Relaxed structures: NiV2Se4

In NiV2Se4, a fraction x of the Ni atoms was replaced by Co. Every composition used one cell of 14 atoms with 2 of these sites, and the atoms and the lattice relaxed.

NiV2Se4 (P-1), relaxed in r2SCAN (VASP):
{"group": "P-1", "cell": {"a": 3.395, "b": 6.17, "c": 6.68, "alpha": 116.19, "beta": 104.7, "gamma": 90.01}, "sites": [["Ni", "1a", 0, 0, 0], ["Se", "2i", 0.1062, 0.4479, 0.2121], ["Se", "2i", 0.362, 0.0197, 0.7237], ["V", "2i", 0.2542, 0.3139, 0.5086]]}

NiV2Se4 (P-1), relaxed in PBEsol (VASP):
{"group": "P-1", "cell": {"a": 3.329, "b": 6.072, "c": 6.562, "alpha": 115.61, "beta": 104.69, "gamma": 90.01}, "sites": [["Ni", "1a", 0, 0, 0], ["Se", "2i", 0.1024, 0.4435, 0.2046], ["Se", "2i", 0.3607, 0.024, 0.7212], ["V", "2i", 0.2557, 0.3137, 0.5119]]}

CoNiV4Se8 (P-1), relaxed in PBEsol (VASP):
{"group": "P-1", "cell": {"a": 6.506, "b": 6.655, "c": 6.715, "alpha": 104.34, "beta": 116.98, "gamma": 104.83}, "sites": [["Co", "1a", 0, 0, 0], ["Ni", "1c", 0, 0.5, 0], ["Se", "2i", 0.237, 0.1692, 0.4384], ["Se", "2i", 0.2409, 0.6709, 0.4435], ["Se", "2i", 0.2987, 0.8337, 0.0246], ["Se", "2i", 0.3012, 0.3281, 0.0241], ["V", "2i", 0.1982, 0.4706, 0.6856], ["V", "2i", 0.2001, 0.9721, 0.6855]]}

CoV2Se4 (C2/m), relaxed in r2SCAN (VASP):
{"group": "C2/m", "cell": {"a": 12.735, "b": 3.387, "c": 6.102, "beta": 116.59}, "sites": [["Co", "2a", 0, 0, 0], ["Se", "4i", 0.1026, 0, 0.4408], ["Se", "4i", 0.1348, 0.5, 0.9781], ["V", "4i", 0.2425, 0.5, 0.6803]]}
